Relaxed structures: Ag2AlBSe4

In Ag2AlBSe4, every Ag atom was replaced by Na or Au. Each began in the structure of Ag2AlBSe4, and the atoms and the lattice relaxed within its symmetry.

Ag2AlBSe4 (I-4), relaxed in r2SCAN-L (VASP):
{"group": "I-4", "cell": {"a": 5.916, "c": 10.075}, "sites": [["Ag", "2a", 0, 0, 0], ["Ag", "2d", 0, 0.5, 0.75], ["Al", "2b", 0, 0, 0.5], ["B", "2c", 0, 0.5, 0.25], ["Se", "8g", 0.1887, 0.2768, 0.3653]]}

Ag2AlBSe4 (I-4), relaxed in PBE0 (VASP):
{"group": "I-4", "cell": {"a": 5.867, "c": 10.151}, "sites": [["Ag", "2a", 0, 0, 0], ["Ag", "2d", 0, 0.5, 0.75], ["Al", "2b", 0, 0, 0.5], ["B", "2c", 0, 0.5, 0.25], ["Se", "8g", 0.1892, 0.2778, 0.3649]]}

Ag2AlBSe4 (I-4), relaxed in vdW-DF2 (SIESTA):
{"group": "I-4", "cell": {"a": 6.134, "c": 10.371}, "sites": [["Ag", "2a", 0, 0, 0], ["Ag", "2d", 0, 0.5, 0.75], ["Al", "2b", 0, 0, 0.5], ["B", "2c", 0, 0.5, 0.25], ["Se", "8g", 0.1871, 0.2773, 0.3653]]}

Na2AlBSe4 (I-4), relaxed in PBEsol (VASP):
{"group": "I-4", "cell": {"a": 6.494, "c": 8.585}, "sites": [["Al", "2b", 0, 0, 0.5], ["B", "2c", 0, 0.5, 0.25], ["Na", "2a", 0, 0, 0], ["Na", "2d", 0, 0.5, 0.75], ["Se", "8g", 0.1673, 0.2821, 0.3726]]}

Na2AlBSe4 (I-4), relaxed in r2SCAN (VASP):
{"group": "I-4", "cell": {"a": 6.464, "c": 8.763}, "sites": [["Al", "2b", 0, 0, 0.5], ["B", "2c", 0, 0.5, 0.25], ["Na", "2a", 0, 0, 0], ["Na", "2d", 0, 0.5, 0.75], ["Se", "8g", 0.1675, 0.2804, 0.3722]]}

Na2AlBSe4 (I-4), relaxed in r2SCAN-L (VASP):
{"group": "I-4", "cell": {"a": 6.454, "c": 8.759}, "sites": [["Al", "2b", 0, 0, 0.5], ["B", "2c", 0, 0.5, 0.25], ["Na", "2a", 0, 0, 0], ["Na", "2d", 0, 0.5, 0.75], ["Se", "8g", 0.1688, 0.2802, 0.3722]]}

Na2AlBSe4 (I-4), relaxed in PBE0 (VASP):
{"group": "I-4", "cell": {"a": 6.448, "c": 8.819}, "sites": [["Al", "2b", 0, 0, 0.5], ["B", "2c", 0, 0.5, 0.25], ["Na", "2a", 0, 0, 0], ["Na", "2d", 0, 0.5, 0.75], ["Se", "8g", 0.1659, 0.2809, 0.3715]]}

Na2AlBSe4 (I-4), relaxed in vdW-DF2 (SIESTA):
{"group": "I-4", "cell": {"a": 6.51, "c": 9.402}, "sites": [["Al", "2b", 0, 0, 0.5], ["B", "2c", 0, 0.5, 0.25], ["Na", "2a", 0, 0, 0], ["Na", "2d", 0, 0.5, 0.75], ["Se", "8g", 0.1742, 0.2793, 0.3696]]}

Au2AlBSe4 (I-4), unstable to distortion according to a learned potential, relaxed in r2SCAN-L (VASP):
{"group": "I-4", "cell": {"a": 5.809, "c": 10.361}, "sites": [["Al", "2b", 0, 0, 0.5], ["Au", "2a", 0, 0, 0], ["Au", "2d", 0, 0.5, 0.75], ["B", "2c", 0, 0.5, 0.25], ["Se", "8g", 0.1933, 0.2766, 0.3643]]}

Au2AlBSe4 (I-4), unstable to distortion according to a learned potential, relaxed in PBE0 (VASP):
{"group": "I-4", "cell": {"a": 5.728, "c": 10.447}, "sites": [["Al", "2b", 0, 0, 0.5], ["Au", "2a", 0, 0, 0], ["Au", "2d", 0, 0.5, 0.75], ["B", "2c", 0, 0.5, 0.25], ["Se", "8g", 0.1958, 0.2774, 0.3639]]}

Au2AlBSe4 (I-4), unstable to distortion according to a learned potential, relaxed in vdW-DF2 (SIESTA):
{"group": "I-4", "cell": {"a": 6.094, "c": 10.588}, "sites": [["Al", "2b", 0, 0, 0.5], ["Au", "2a", 0, 0, 0], ["Au", "2d", 0, 0.5, 0.75], ["B", "2c", 0, 0.5, 0.25], ["Se", "8g", 0.1888, 0.2775, 0.3642]]}

Au2AlBSe4 (I-4), held on the lattice of Ag2AlBSe4, relaxed in HSE06 (VASP):
{"group": "I-4", "cell": {"a": 5.869, "c": 10.16}, "sites": [["Al", "2b", 0, 0, 0.5], ["Au", "2a", 0, 0, 0], ["Au", "2d", 0, 0.5, 0.75], ["B", "2c", 0, 0.5, 0.25], ["Se", "8g", 0.1946, 0.2784, 0.3644]]}

Au2AlBSe4 (I-4), held on the lattice of Ag2AlBSe4, relaxed in PBEsol (VASP):
{"group": "I-4", "cell": {"a": 5.761, "c": 10.274}, "sites": [["Al", "2b", 0, 0, 0.5], ["Au", "2a", 0, 0, 0], ["Au", "2d", 0, 0.5, 0.75], ["B", "2c", 0, 0.5, 0.25], ["Se", "8g", 0.201, 0.2785, 0.3635]]}

Au2AlBSe4 (I-4), held on the lattice of Ag2AlBSe4, relaxed in r2SCAN (VASP):
{"group": "I-4", "cell": {"a": 5.866, "c": 10.144}, "sites": [["Al", "2b", 0, 0, 0.5], ["Au", "2a", 0, 0, 0], ["Au", "2d", 0, 0.5, 0.75], ["B", "2c", 0, 0.5, 0.25], ["Se", "8g", 0.1958, 0.2777, 0.3646]]}

Au2AlBSe4 (I-4), held on the lattice of Ag2AlBSe4, relaxed in r2SCAN-L (VASP):
{"group": "I-4", "cell": {"a": 5.916, "c": 10.075}, "sites": [["Al", "2b", 0, 0, 0.5], ["Au", "2a", 0, 0, 0], ["Au", "2d", 0, 0.5, 0.75], ["B", "2c", 0, 0.5, 0.25], ["Se", "8g", 0.1923, 0.2773, 0.3648]]}

Au2AlBSe4 (I-4), held on the lattice of Ag2AlBSe4, relaxed in PBE0 (VASP):
{"group": "I-4", "cell": {"a": 5.867, "c": 10.151}, "sites": [["Al", "2b", 0, 0, 0.5], ["Au", "2a", 0, 0, 0], ["Au", "2d", 0, 0.5, 0.75], ["B", "2c", 0, 0.5, 0.25], ["Se", "8g", 0.1943, 0.2784, 0.3644]]}

Au2AlBSe4 (I-4), held on the lattice of Ag2AlBSe4, relaxed in vdW-DF2 (SIESTA):
{"group": "I-4", "cell": {"a": 6.134, "c": 10.37}, "sites": [["Al", "2b", 0, 0, 0.5], ["Au", "2a", 0, 0, 0], ["Au", "2d", 0, 0.5, 0.75], ["B", "2c", 0, 0.5, 0.25], ["Se", "8g", 0.1883, 0.2777, 0.3646]]}
